Relaxed structures: TiMoCo2Si2

In TiMoCo2Si2, every Ti atom was replaced by Nb or Hf. Each began in the structure of TiMoCo2Si2, and the atoms and the lattice relaxed within its symmetry.

TiMoCo2Si2 (Pmn21), relaxed in r2SCAN+rVV10 (VASP):
{"group": "Pmn2_1", "cell": {"a": 3.559, "b": 6.084, "c": 6.897}, "sites": [["Co", "2a", 0, 0.395, 0.9382], ["Co", "2a", 0, 0.8871, 0.565], ["Mo", "2a", 0, 0.7747, 0.1762], ["Si", "2a", 0, 0.0265, 0.8809], ["Si", "2a", 0, 0.5191, 0.6208], ["Ti", "2a", 0, 0.2708, 0.3188]]}

TiMoCo2Si2 (Pmn21), relaxed in PBEsol (CP2K):
{"group": "Pmn2_1", "cell": {"a": 3.57, "b": 6.067, "c": 6.891}, "sites": [["Co", "2a", 0, 0.3947, 0.9385], ["Co", "2a", 0, 0.8884, 0.564], ["Mo", "2a", 0, 0.7741, 0.1773], ["Si", "2a", 0, 0.0239, 0.8806], ["Si", "2a", 0, 0.5197, 0.621], ["Ti", "2a", 0, 0.2723, 0.3186]]}

NbMoCo2Si2 (Pmn21), relaxed in PBEsol (CP2K):
{"group": "Pmn2_1", "cell": {"a": 3.596, "b": 6.116, "c": 6.948}, "sites": [["Co", "2a", 0, 0.3981, 0.9393], ["Co", "2a", 0, 0.89, 0.562], ["Mo", "2a", 0, 0.7765, 0.1734], ["Nb", "2a", 0, 0.2705, 0.323], ["Si", "2a", 0, 0.0324, 0.8799], ["Si", "2a", 0, 0.5204, 0.6225]]}

HfMoCo2Si2 (Pmn21), relaxed in r2SCAN+rVV10 (VASP):
{"group": "Pmn2_1", "cell": {"a": 3.613, "b": 6.208, "c": 7.017}, "sites": [["Co", "2a", 0, 0.3987, 0.9374], ["Co", "2a", 0, 0.8842, 0.5645], ["Hf", "2a", 0, 0.2652, 0.3169], ["Mo", "2a", 0, 0.7761, 0.177], ["Si", "2a", 0, 0.0392, 0.8847], ["Si", "2a", 0, 0.5146, 0.6194]]}

HfMoCo2Si2 (Pmn21), relaxed in PBEsol (CP2K):
{"group": "Pmn2_1", "cell": {"a": 3.624, "b": 6.199, "c": 7.012}, "sites": [["Co", "2a", 0, 0.399, 0.9373], ["Co", "2a", 0, 0.8849, 0.5643], ["Hf", "2a", 0, 0.2658, 0.3166], ["Mo", "2a", 0, 0.7755, 0.1778], ["Si", "2a", 0, 0.0378, 0.8847], ["Si", "2a", 0, 0.5151, 0.6193]]}

HfMoCo2Si2 (Pmn21), held on the lattice of TiMoCo2Si2, relaxed in PBE (VASP):
{"group": "Pmn2_1", "cell": {"a": 3.59, "b": 6.122, "c": 6.961}, "sites": [["Co", "2a", 0, 0.4004, 0.9375], ["Co", "2a", 0, 0.8859, 0.5644], ["Hf", "2a", 0, 0.2665, 0.3174], ["Mo", "2a", 0, 0.7762, 0.1768], ["Si", "2a", 0, 0.0379, 0.8836], ["Si", "2a", 0, 0.5142, 0.6202]]}

HfMoCo2Si2 (Pmn21), held on the lattice of TiMoCo2Si2, relaxed in PBEsol (CP2K):
{"group": "Pmn2_1", "cell": {"a": 3.57, "b": 6.067, "c": 6.891}, "sites": [["Co", "2a", 0, 0.3995, 0.9372], ["Co", "2a", 0, 0.8864, 0.5644], ["Hf", "2a", 0, 0.2663, 0.317], ["Mo", "2a", 0, 0.7752, 0.1777], ["Si", "2a", 0, 0.0368, 0.8842], ["Si", "2a", 0, 0.5155, 0.6195]]}
